Relaxed structures: TiTaNbC3

One point defect at a time was put into TiTaNbC3: Ti vacancy; Nb-on-Ta antisite. The perfect cell has 24 atoms. Its lattice was held, and the atoms relaxed.

TiTaNbC3 (P2/m), relaxed in PBE (VASP):
{"group": "P2/m", "cell": {"a": 5.43, "b": 3.141, "c": 7.683, "beta": 90.08}, "sites": [["C", "1c", 0, 0, 0.5], ["C", "1h", 0.5, 0.5, 0.5], ["C", "2m", 0.336, 0, 0.17], ["C", "2n", 0.1684, 0.5, 0.8293], ["Nb", "1a", 0, 0, 0], ["Nb", "1e", 0.5, 0.5, 0], ["Ta", "2n", 0.1688, 0.5, 0.3358], ["Ti", "2m", 0.3341, 0, 0.6684]]}

A neutral Ti vacancy in TiTaNbC3 (P2/m), 24-atom cell, relaxed in PBE (VASP):
23
Lattice="-5.4295 3.1409 0.0038 5.4295 3.1409 -0.0038 0.0053 -3.1409 -7.6826" pbc="T T T"
Nb 0.013 3.141 -7.615
C -0.906 -1.561 -6.384
C -3.598 0 -6.368
C 1.82 0 -6.394
C -0.906 1.561 -6.384
Ti 3.606 0 -5.157
Ti -1.829 0 -5.099
Ta -4.491 1.551 -5.036
Ta 0.939 1.59 -5.04
C 2.75 1.525 -3.895
C -2.679 1.616 -3.891
C -0.039 3.141 -3.87
C 0.005 0 -3.834
Ta -0.924 1.57 -2.581
Ta 4.506 1.571 -2.585
Ti -3.616 3.141 -2.554
C 0.887 1.537 -1.263
C -1.827 3.141 -1.314
C 3.641 3.141 -1.276
C 0.887 4.745 -1.263
Nb 2.704 1.589 -0.059
Nb 2.704 4.692 -0.059
Nb 0.027 3.141 -0.042

A neutral Nb-on-Ta antisite in TiTaNbC3 (P2/m), 24-atom cell, relaxed in PBE (VASP):
24
Lattice="-5.4295 3.1409 0.0038 5.4295 3.1409 -0.0038 0.0053 -3.1409 -7.6826" pbc="T T T"
Nb -5.423 0.001 -7.675
Nb 0.007 -0.001 -7.679
Nb -2.71 1.57 -7.677
C -0.915 -1.57 -6.375
C -3.598 -0.005 -6.379
C 1.831 0.005 -6.382
C -0.91 1.57 -6.369
Ti -1.811 0 -5.133
Ti 3.619 0 -5.137
Nb -4.51 1.57 -5.103
Ta 0.919 1.57 -5.103
C 0 0.005 -3.837
C -2.708 1.57 -3.836
C 2.717 1.57 -3.844
C 0 3.136 -3.837
Ta -0.915 1.57 -2.578
Ta 4.516 1.57 -2.588
Ti 1.814 3.142 -2.553
Ti -3.615 3.14 -2.549
C 0.916 1.57 -1.31
C -1.823 3.142 -1.304
C 3.607 3.14 -1.308
C 0.915 4.711 -1.314
Nb -2.715 1.57 0.002
